Relaxed structures: In2AlN2As

One point defect at a time was put into In2AlN2As: N vacancy (next to 4 In); In vacancy (4-fold site); H interstitial. The perfect cell has 24 atoms. Its lattice was held, and the atoms relaxed.

In2AlN2As (P3m1), relaxed in r2SCAN:
{"group": "P3m1", "cell": {"a": 3.68, "c": 9.023}, "sites": [["Al", "1a", 0, 0, 0.9563], ["As", "1b", "1/3", "2/3", 0.0713], ["In", "1b", "1/3", "2/3", 0.3616], ["In", "1c", "2/3", "1/3", 0.6751], ["N", "1a", 0, 0, 0.7495], ["N", "1c", "2/3", "1/3", 0.4362]]}

In2AlN2As (P3m1), relaxed in PBEsol:
{"group": "P3m1", "cell": {"a": 3.663, "c": 9.046}, "sites": [["Al", "1a", 0, 0, 0.0454], ["As", "1c", "2/3", "1/3", 0.9265], ["In", "1b", "1/3", "2/3", 0.3256], ["In", "1c", "2/3", "1/3", 0.6369], ["N", "1a", 0, 0, 0.2519], ["N", "1b", "1/3", "2/3", 0.5637]]}

A neutral N vacancy (next to 4 In) in In2AlN2As (P3m1), 24-atom cell, relaxed in r2SCAN:
{"group": "P3m1", "cell": {"a": 7.36, "c": 9.023}, "sites": [["Al", "1c", "2/3", "1/3", 0.9593], ["Al", "3d", 0.1642, 0.3283, 0.9545], ["As", "1b", "1/3", "2/3", 0.0648], ["As", "3d", 0.3326, 0.1663, 0.0754], ["In", "1a", 0, 0, 0.6501], ["In", "1b", "1/3", "2/3", 0.3575], ["In", "3d", 0.0007, 0.5003, 0.6772], ["In", "3d", 0.3385, 0.1692, 0.3677], ["N", "1c", "2/3", "1/3", 0.7525], ["N", "3d", 0.0019, 0.5009, 0.4375], ["N", "3d", 0.1645, 0.3289, 0.7476]]}

A neutral N vacancy (next to 4 In) in In2AlN2As (P3m1), 24-atom cell, relaxed in PBEsol:
{"group": "P3m1", "cell": {"a": 7.326, "c": 9.046}, "sites": [["Al", "1c", "2/3", "1/3", 0.9563], ["Al", "3d", 0.1636, 0.3272, 0.9516], ["As", "1b", "1/3", "2/3", 0.0671], ["As", "3d", 0.333, 0.1665, 0.0787], ["In", "1a", 0, 0, 0.6478], ["In", "1b", "1/3", "2/3", 0.3603], ["In", "3d", 0.0009, 0.5004, 0.676], ["In", "3d", 0.3351, 0.1676, 0.3714], ["N", "1c", "2/3", "1/3", 0.7505], ["N", "3d", 0.0019, 0.501, 0.4373], ["N", "3d", 0.1642, 0.3284, 0.7455]]}

A neutral In vacancy (4-fold site) in In2AlN2As (P3m1), 24-atom cell, relaxed in r2SCAN:
{"group": "P3m1", "cell": {"a": 7.36, "c": 9.023}, "sites": [["Al", "1c", "2/3", "1/3", 0.9443], ["Al", "3d", 0.162, 0.324, 0.9452], ["As", "1b", "1/3", "2/3", 0.0778], ["As", "3d", 0.3395, 0.1697, 0.0772], ["In", "1b", "1/3", "2/3", 0.3687], ["In", "3d", 0.004, 0.502, 0.6753], ["In", "3d", 0.3285, 0.1643, 0.3766], ["N", "1a", 0, 0, 0.4129], ["N", "1c", "2/3", "1/3", 0.7423], ["N", "3d", 0.1809, 0.3618, 0.7498], ["N", "3d", 0.5005, 0.001, 0.4357]]}

A neutral In vacancy (4-fold site) in In2AlN2As (P3m1), 24-atom cell, relaxed in PBEsol:
{"group": "P3m1", "cell": {"a": 7.326, "c": 9.046}, "sites": [["Al", "1a", 0, 0, 0.9418], ["Al", "3d", 0.0107, 0.5053, 0.9434], ["As", "1c", "2/3", "1/3", 0.078], ["As", "3d", 0.1632, 0.3265, 0.0799], ["In", "1c", "2/3", "1/3", 0.3682], ["In", "3d", 0.1692, 0.3383, 0.3785], ["In", "3d", 0.3382, 0.1691, 0.6752], ["N", "1a", 0, 0, 0.7398], ["N", "1b", "1/3", "2/3", 0.4146], ["N", "3d", 0.3327, 0.1663, 0.4363], ["N", "3d", 0.5124, 0.0248, 0.7477]]}

A neutral H interstitial in In2AlN2As (P3m1), 24-atom cell, relaxed in r2SCAN:
25
Lattice="7.3597 0 0 -3.6798 6.3737 0 0 0 9.023" pbc="T T T"
As 3.734 2.093 0.536
As 0.039 2.097 0.642
As 1.883 5.291 0.642
As -1.795 5.286 0.686
In 3.216 2.393 3.021
In 0.024 2.151 3.252
In -1.83 5.306 3.281
In 1.829 5.278 3.252
H 4.957 1.387 3.772
N 1.816 1.055 3.949
N 0 4.249 3.942
N 3.674 4.273 3.949
N 5.8 0.901 4.084
In 1.89 1.048 6.112
In 0.033 4.23 6.093
In 3.717 4.213 6.112
In 5.599 1.016 6.243
N -1.795 3.165 6.773
N 1.866 3.172 6.757
N -3.6 6.328 6.808
N 0.042 6.345 6.773
Al -1.768 3.202 8.636
Al 1.858 3.177 8.616
Al 0.023 6.304 8.636
Al -3.611 6.334 8.669

A neutral H interstitial in In2AlN2As (P3m1), 24-atom cell, relaxed in PBEsol:
25
Lattice="7.3257 0 0 -3.6628 6.3442 0 0 0 9.0461" pbc="T T T"
As 3.733 2.074 0.526
As 0.046 2.082 0.661
As -1.784 5.26 0.713
As 1.883 5.263 0.661
In 3.172 2.398 2.991
In 0.011 2.143 3.267
In -1.828 5.285 3.299
In 1.813 5.263 3.267
H 4.896 1.403 3.82
N 1.806 1.055 3.959
N -0.005 4.232 3.953
N 3.653 4.253 3.959
N 5.757 0.906 4.104
In 1.889 1.043 6.121
In 0.038 4.207 6.102
In 3.704 4.187 6.121
In 5.582 1.007 6.266
N -1.78 3.149 6.78
N 1.86 3.156 6.765
N -3.572 6.292 6.817
N 0.046 6.311 6.78
Al -1.743 3.194 8.649
Al 1.854 3.159 8.632
Al 0.025 6.256 8.649
Al -3.586 6.3 8.684
